Relaxed structures: CaLa2FeO6

A uniaxial stress strained CaLa2FeO6 along [0001]. Positive strain is tensile. The atoms and the rest of the lattice relaxed, so that the only stress is the imposed one.

CaLa2FeO6 (R-3), -0.5% uniaxial strain along [0001], spin-polarized, relaxed in PBEsol (GPAW):
{"group": "R-3", "cell": {"a": 5.773, "c": 13.153}, "sites": [["Ca", "3b", 0, 0, 0.5], ["Fe", "3a", 0, 0, 0], ["La", "6c", 0, 0, 0.2403], ["O", "18f", 0.0389, 0.6074, 0.7481]]}

CaLa2FeO6 (R-3), +0.5% uniaxial strain along [0001], spin-polarized, relaxed in PBEsol (GPAW):
{"group": "R-3", "cell": {"a": 5.757, "c": 13.285}, "sites": [["Ca", "3b", 0, 0, 0.5], ["Fe", "3a", 0, 0, 0], ["La", "6c", 0, 0, 0.2404], ["O", "18f", 0.0386, 0.6068, 0.7479]]}

CaLa2FeO6 (R-3), +1% uniaxial strain along [0001], spin-polarized, relaxed in PBEsol (GPAW):
{"group": "R-3", "cell": {"a": 5.749, "c": 13.351}, "sites": [["Ca", "3b", 0, 0, 0.5], ["Fe", "3a", 0, 0, 0], ["La", "6c", 0, 0, 0.2406], ["O", "18f", 0.0384, 0.6065, 0.7477]]}

CaLa2FeO6 (R-3), +1% uniaxial strain along [0001], other dimensions held, spin-polarized, relaxed in PBEsol (GPAW):
{"group": "R-3", "cell": {"a": 5.765, "c": 13.351}, "sites": [["Ca", "3b", 0, 0, 0.5], ["Fe", "3a", 0, 0, 0], ["La", "6c", 0, 0, 0.24], ["O", "18f", 0.0391, 0.6074, 0.7479]]}
